Relaxed structures: NbCoSb

Biaxial strain was applied to NbCoSb in the (001) plane. Positive strain is tensile. Indices refer to the conventional cell of the ordered crystal (F-43m). The atoms and the rest of the lattice relaxed, so that the only stress is the imposed one.

NbCoSb (F-43m), relaxed in vdW-DF2 (SIESTA):
{"group": "F-43m", "cell": {"a": 6.157}, "sites": [["Co", "4c", 0.25, 0.25, 0.25], ["Nb", "4a", 0, 0, 0], ["Sb", "4b", 0, 0, 0.5]]}

NbCoSb (F-43m), +0.8% biaxial strain in the (001) plane, relaxed in PBEsol (VASP):
{"group": "I-4m2", "cell": {"a": 4.205, "c": 5.862}, "sites": [["Co", "2d", 0, 0.5, 0.75], ["Nb", "2a", 0, 0, 0], ["Sb", "2b", 0, 0, 0.5]]}

NbCoSb (F-43m), +0.8% biaxial strain in the (001) plane, relaxed in LDA (GPAW):
{"group": "I-4m2", "cell": {"a": 4.168, "c": 5.811}, "sites": [["Co", "2d", 0, 0.5, 0.75], ["Nb", "2a", 0, 0, 0], ["Sb", "2b", 0, 0, 0.5]]}

NbCoSb (F-43m), +0.8% biaxial strain in the (001) plane, relaxed in r2SCAN (VASP):
{"group": "I-4m2", "cell": {"a": 4.232, "c": 5.901}, "sites": [["Co", "2d", 0, 0.5, 0.75], ["Nb", "2a", 0, 0, 0], ["Sb", "2b", 0, 0, 0.5]]}

NbCoSb (F-43m), +1.6% biaxial strain in the (001) plane, relaxed in PBEsol (VASP):
{"group": "I-4m2", "cell": {"a": 4.238, "c": 5.828}, "sites": [["Co", "2d", 0, 0.5, 0.75], ["Nb", "2a", 0, 0, 0], ["Sb", "2b", 0, 0, 0.5]]}

NbCoSb (F-43m), +1.6% biaxial strain in the (001) plane, relaxed in LDA (GPAW):
{"group": "I-4m2", "cell": {"a": 4.201, "c": 5.776}, "sites": [["Co", "2d", 0, 0.5, 0.75], ["Nb", "2a", 0, 0, 0], ["Sb", "2b", 0, 0, 0.5]]}

NbCoSb (F-43m), +1.6% biaxial strain in the (001) plane, relaxed in r2SCAN (VASP):
{"group": "I-4m2", "cell": {"a": 4.265, "c": 5.867}, "sites": [["Co", "2d", 0, 0.5, 0.75], ["Nb", "2a", 0, 0, 0], ["Sb", "2b", 0, 0, 0.5]]}

NbCoSb (F-43m), +2.4% biaxial strain in the (001) plane, relaxed in PBEsol (VASP):
{"group": "I-4m2", "cell": {"a": 4.271, "c": 5.795}, "sites": [["Co", "2d", 0, 0.5, 0.75], ["Nb", "2a", 0, 0, 0], ["Sb", "2b", 0, 0, 0.5]]}

NbCoSb (F-43m), +2.4% biaxial strain in the (001) plane, relaxed in LDA (GPAW):
{"group": "I-4m2", "cell": {"a": 4.234, "c": 5.743}, "sites": [["Co", "2d", 0, 0.5, 0.75], ["Nb", "2a", 0, 0, 0], ["Sb", "2b", 0, 0, 0.5]]}

NbCoSb (F-43m), +2.4% biaxial strain in the (001) plane, relaxed in r2SCAN (VASP):
{"group": "I-4m2", "cell": {"a": 4.299, "c": 5.834}, "sites": [["Co", "2d", 0, 0.5, 0.75], ["Nb", "2a", 0, 0, 0], ["Sb", "2b", 0, 0, 0.5]]}

NbCoSb (F-43m), +2.4% biaxial strain in the (001) plane, relaxed in vdW-DF2 (SIESTA):
{"group": "I-4m2", "cell": {"a": 4.458, "c": 6.034}, "sites": [["Co", "2d", 0, 0.5, 0.75], ["Nb", "2a", 0, 0, 0], ["Sb", "2b", 0, 0, 0.5]]}

NbCoSb (F-43m), +2.4% biaxial strain in the (001) plane, other dimensions held, relaxed in PBEsol (VASP):
{"group": "I-4m2", "cell": {"a": 4.271, "c": 5.899}, "sites": [["Co", "2d", 0, 0.5, 0.75], ["Nb", "2a", 0, 0, 0], ["Sb", "2b", 0, 0, 0.5]]}

NbCoSb (F-43m), +2.4% biaxial strain in the (001) plane, other dimensions held, relaxed in LDA (GPAW):
{"group": "I-4m2", "cell": {"a": 4.234, "c": 5.848}, "sites": [["Co", "2d", 0, 0.5, 0.75], ["Nb", "2a", 0, 0, 0], ["Sb", "2b", 0, 0, 0.5]]}

NbCoSb (F-43m), +2.4% biaxial strain in the (001) plane, other dimensions held, relaxed in r2SCAN (VASP):
{"group": "I-4m2", "cell": {"a": 4.299, "c": 5.937}, "sites": [["Co", "2d", 0, 0.5, 0.75], ["Nb", "2a", 0, 0, 0], ["Sb", "2b", 0, 0, 0.5]]}
